Relaxed structures: AgPS3

Films of AgPS3 with (010) faces were cut to different thicknesses. Each has the bulk's composition, and bare surfaces. The in-plane lattice was held at the bulk's, and all atoms relaxed.

The (010) surface of AgPS3 (C2/m), 6.7 Å film, relaxed in PBEsol (Quantum ESPRESSO):
20
Lattice="8.7653 0.0094 0 -0.1525 7.0398 0 0 0 19.4867" pbc="T T F"
S -0.076 3.52 6.276
Ag 0 0 7.697
S 1.987 1.28 7.83
S 5.97 2.395 7.758
P 1.308 3.193 7.843
P 7.305 3.856 7.843
S 2.643 4.654 7.758
S 6.626 5.769 7.83
Ag 4.306 3.525 9.082
S -0.076 3.52 9.427
S 4.383 0.005 10.059
Ag 0 0 10.405
P 2.999 0.331 11.644
P 5.614 6.718 11.644
S 7.102 1.139 11.729
S 2.319 2.244 11.656
S 6.293 4.805 11.656
S 1.511 5.91 11.729
Ag 4.306 3.525 11.79
S 4.383 0.005 13.211

The (010) surface of AgPS3 (C2/m), 10.1 Å film, relaxed in PBEsol (Quantum ESPRESSO):
30
Lattice="8.7653 0.0094 0 -0.1525 7.0398 0 0 0 22.8511" pbc="T T F"
S -0.076 3.52 6.378
Ag 0 0 7.284
S 1.952 1.223 7.825
S 6.661 5.827 7.825
P 1.337 3.168 7.933
P 7.275 3.881 7.933
S 5.829 2.549 7.955
S 2.784 4.5 7.955
S -0.076 3.52 9.503
S 4.383 0.005 9.842
Ag 4.306 3.525 9.774
Ag 0 0 9.906
P 3.057 0.469 11.426
S 7.094 1.012 11.426
S 2.57 2.429 11.426
S 6.042 4.62 11.426
S 1.519 6.038 11.426
P 5.556 6.581 11.426
Ag 0 0 12.945
S 4.383 0.005 13.01
Ag 4.306 3.525 13.077
S -0.076 3.52 13.349
S 5.829 2.549 14.897
P 1.337 3.168 14.918
P 7.275 3.881 14.918
S 2.784 4.5 14.897
S 1.952 1.223 15.026
S 6.661 5.827 15.026
Ag 0 0 15.567
S -0.076 3.52 16.473

The (010) surface of AgPS3 (C2/m), 13.5 Å film, relaxed in PBEsol (Quantum ESPRESSO):
40
Lattice="8.7653 0.0094 0 -0.1525 7.0398 0 0 0 26.2156" pbc="T T F"
S -0.076 3.52 6.382
Ag 0 0 7.33
S 1.956 1.221 7.826
S 6.657 5.828 7.826
P 1.337 3.164 7.936
P 7.276 3.885 7.936
S 5.829 2.55 7.963
S 2.783 4.499 7.963
S -0.076 3.52 9.503
Ag 4.306 3.525 9.783
S 4.383 0.005 9.908
Ag 0 0 9.953
S 2.503 2.394 11.379
S 6.11 4.656 11.379
P 3.021 0.44 11.476
P 5.592 6.609 11.476
S 7.181 0.973 11.574
S 1.432 6.076 11.574
Ag 4.306 3.525 12.787
S 4.383 0.005 13.052
S -0.076 3.52 13.164
Ag 0 0 13.429
S 5.891 2.561 14.641
S 2.722 4.488 14.641
P 1.285 3.085 14.74
P 7.327 3.964 14.74
S 1.804 1.131 14.837
S 6.809 5.918 14.837
S -0.076 3.52 16.307
Ag 4.306 3.525 16.262
Ag 0 0 16.433
S 4.383 0.005 16.712
P 2.969 0.36 18.279
S 7.242 0.984 18.252
S 1.371 6.066 18.252
P 5.643 6.689 18.279
S 2.35 2.303 18.39
S 6.262 4.746 18.39
Ag 4.306 3.525 18.886
S 4.383 0.005 19.834
